Relaxed structures: IrAl2

In IrAl2, every Ir atom was replaced by Rh or Pt. Each began in the structure of IrAl2, and the atoms and the lattice relaxed within its symmetry.

RhAl2 (P4/mmm), relaxed in PBE (VASP):
{"group": "P4/mmm", "cell": {"a": 4.265, "c": 2.803}, "sites": [["Al", "2f", 0, 0.5, 0], ["Rh", "1b", 0, 0, 0.5]]}

PtAl2 (P4/mmm), unstable to distortion according to a learned potential, relaxed in PBE (VASP):
{"group": "P4/mmm", "cell": {"a": 4.211, "c": 3.016}, "sites": [["Al", "2f", 0, 0.5, 0], ["Pt", "1b", 0, 0, 0.5]]}

PtAl2 (P4/mmm), unstable to distortion according to a learned potential, relaxed in r2SCAN (VASP):
{"group": "P4/mmm", "cell": {"a": 4.188, "c": 2.983}, "sites": [["Al", "2f", 0, 0.5, 0], ["Pt", "1b", 0, 0, 0.5]]}
